Relaxed structures: Ba3Fe2SnO9

One point defect at a time was put into Ba3Fe2SnO9: O vacancy (site 4 of 4); Ba vacancy (site 1 of 2); Ba vacancy (site 2 of 2). The perfect cell has 30 atoms. Its lattice was held, and the atoms relaxed.

A neutral O vacancy (site 4 of 4) in Ba3Fe2SnO9 (P4/mmm), 30-atom cell, spin-polarized, relaxed in r2SCAN:
{"group": "I4/mmm", "cell": {"a": 5.685, "c": 23.941}, "sites": [["Ba", "4c", 0, 0.5, 0], ["Ba", "8g", 0, 0.5, 0.162], ["Fe", "4e", 0, 0, 0.08], ["Fe", "4e", 0, 0, 0.4123], ["O", "2a", 0, 0, 0], ["O", "4e", 0, 0, 0.1602], ["O", "4e", 0, 0, 0.3337], ["O", "8f", 0.25, 0.25, 0.25], ["O", "16m", 0.234, 0.234, 0.4216], ["Sn", "4e", 0, 0, 0.2483]]}

A neutral O vacancy (site 4 of 4) in Ba3Fe2SnO9 (P4/mmm), 30-atom cell, spin-polarized, relaxed in PBEsol:
{"group": "I4/mmm", "cell": {"a": 5.649, "c": 23.652}, "sites": [["Ba", "4c", 0, 0.5, 0], ["Ba", "8g", 0, 0.5, 0.1606], ["Fe", "4e", 0, 0, 0.0793], ["Fe", "4e", 0, 0, 0.4138], ["O", "2a", 0, 0, 0], ["O", "4e", 0, 0, 0.1587], ["O", "4e", 0, 0, 0.3349], ["O", "8f", 0.25, 0.25, 0.25], ["O", "16m", 0.2361, 0.2361, 0.4222], ["Sn", "4e", 0, 0, 0.2483]]}

A neutral Ba vacancy (site 1 of 2) in Ba3Fe2SnO9 (P4/mmm), 30-atom cell, spin-polarized, relaxed in r2SCAN:
{"group": "I4mm", "cell": {"a": 5.685, "c": 23.941}, "sites": [["Ba", "2a", 0, 0, 0.0882], ["Ba", "2a", 0, 0, 0.2537], ["Ba", "2a", 0, 0, 0.586], ["Ba", "2a", 0, 0, 0.7492], ["Ba", "2a", 0, 0, 0.9097], ["Fe", "4b", 0, 0.5, 0.1695], ["Fe", "4b", 0, 0.5, 0.333], ["O", "4b", 0, 0.5, 0.0936], ["O", "4b", 0, 0.5, 0.2495], ["O", "4b", 0, 0.5, 0.4073], ["O", "8c", 0.244, 0.244, 0.829], ["O", "8c", 0.244, 0.244, 0.0036], ["O", "8c", 0.2498, 0.2498, 0.1698], ["Sn", "4b", 0, 0.5, 0.4939]]}

A neutral Ba vacancy (site 1 of 2) in Ba3Fe2SnO9 (P4/mmm), 30-atom cell, spin-polarized, relaxed in PBEsol:
{"group": "I4mm", "cell": {"a": 5.649, "c": 23.652}, "sites": [["Ba", "2a", 0, 0, 0.0889], ["Ba", "2a", 0, 0, 0.2537], ["Ba", "2a", 0, 0, 0.5867], ["Ba", "2a", 0, 0, 0.749], ["Ba", "2a", 0, 0, 0.9089], ["Fe", "4b", 0, 0.5, 0.1696], ["Fe", "4b", 0, 0.5, 0.3322], ["O", "4b", 0, 0.5, 0.0935], ["O", "4b", 0, 0.5, 0.2494], ["O", "4b", 0, 0.5, 0.4067], ["O", "8c", 0.2436, 0.2436, 0.0045], ["O", "8c", 0.2437, 0.2437, 0.8282], ["O", "8c", 0.2498, 0.2498, 0.17], ["Sn", "4b", 0, 0.5, 0.4945]]}

A neutral Ba vacancy (site 2 of 2) in Ba3Fe2SnO9 (P4/mmm), 30-atom cell, spin-polarized, relaxed in r2SCAN:
{"group": "I4/mmm", "cell": {"a": 5.685, "c": 23.941}, "sites": [["Ba", "2b", 0, 0, 0.5], ["Ba", "4e", 0, 0, 0.1564], ["Ba", "4e", 0, 0, 0.3386], ["Fe", "8g", 0, 0.5, 0.0783], ["O", "4c", 0, 0.5, 0], ["O", "8f", 0.25, 0.25, 0.25], ["O", "8g", 0, 0.5, 0.1594], ["O", "16m", 0.2459, 0.2459, 0.4191], ["Sn", "4d", 0, 0.5, 0.25]]}

A neutral Ba vacancy (site 2 of 2) in Ba3Fe2SnO9 (P4/mmm), 30-atom cell, spin-polarized, relaxed in PBEsol:
{"group": "I4/mmm", "cell": {"a": 5.649, "c": 23.652}, "sites": [["Ba", "2b", 0, 0, 0.5], ["Ba", "4e", 0, 0, 0.1547], ["Ba", "4e", 0, 0, 0.34], ["Fe", "8g", 0, 0.5, 0.0778], ["O", "4c", 0, 0.5, 0], ["O", "8f", 0.25, 0.25, 0.25], ["O", "8g", 0, 0.5, 0.1579], ["O", "16m", 0.2453, 0.2453, 0.4192], ["Sn", "4d", 0, 0.5, 0.25]]}
